Computed properties of AlNiCu (P4mm)

This crystal was built from CoNiCu (P4mm; itself made from Cu by substitution) by replacing Co by Al.

r2SCAN: meta-GGA DFT, gave the structure
HSE06: hybrid DFT, relaxed for itself
SevenNet-0: machine-learned potential, relaxed for itself
HISS: hybrid DFT, relaxed for itself

Computing times, on virtual CPUs of a shared AMD EPYC server
Method | k-points | One run
r2SCAN | 16×16×4 | 62 s on 1 CPU
r2SCAN (second run) | 16×16×4 | 44 s on 1 CPU
HSE06 | 13×13×3 | 62 s on 4 CPUs
HISS | 13×13×3 | 62 s on 4 CPUs
SevenNet-0 | n/a | under 1 s on 1 CPU
PBEsol+DMFT (w2dynamics) | 18×18×6 | not given
One run is the wall time to compute the 6-atom cell from scratch, at fixed geometry with those k-points, plus any analysis of its bands, orbitals and charges, which differs between methods. DMFT's k-points and times are for primitive cells, which can have fewer atoms, and one run covers its bands and all the iterations of its loop.

The cell's proportions changed by 58% as it relaxed. A machine-learned potential finds that this structure, once disturbed, distorts and gains at least 18 meV per atom. The properties listed below are for a state with no moment on Ni. HSE06 tends to make a metal's bands too wide and its moments too large, so a GGA is often nearer to measurement. HISS tends to make a metal's bands too wide and its moments too large, so a GGA is often nearer to measurement. HISS is a doubly range-separated hybrid on PBE, with exact exchange only at middle range. The density of states is a broadened average over interpolated bands, and can be 20% or more from the value at the Fermi level itself.

The crystal is tetragonal (P4mm). Its primitive cell in extended XYZ format, in Å:
6
Lattice="2.9404 0 0 0 2.9404 0 0 0 8.2607" pbc="T T T"
Al 1.47 1.47 1.551
Al 1.47 1.47 6.777
Ni 0 0 2.775
Ni 1.47 1.47 4.133
Cu 0 0 0.015
Cu 0 0 5.401

Property | r2SCAN | HSE06 | SevenNet-0 | HISS
Formation energy (eV/atom) | −0.233 | −0.215 | −0.271 | n/a
Volume per atom (Å³) | 11.90 | 12.12 | 12.37 | 12.01
Density of states at E_F (states/eV per atom) | 0.48 | 0.32 | n/a | 0.29
Highest phonon at Γ (cm⁻¹) | 337 | n/a | 355 | n/a

It has no band gap in r2SCAN, and the states at the Fermi level are mainly Ni d. It has none in HSE06 or HISS either. The force field EAM has no result, as it relaxes the crystal to another structure. Dynamical mean-field theory (PBEsol+DMFT in w2dynamics; U = 8.5 eV and J = 0.93 eV on Ni d) describes the paramagnet at 600 K. Such results depend on U and J. The paramagnet is a Fermi liquid. It has a mass enhancement of 1.5 and no large unscreened d moment.

At 0 K, r2SCAN finds no imaginary vibration at the zone centre, though PBEsol in a DFT program finds it unstable against strain.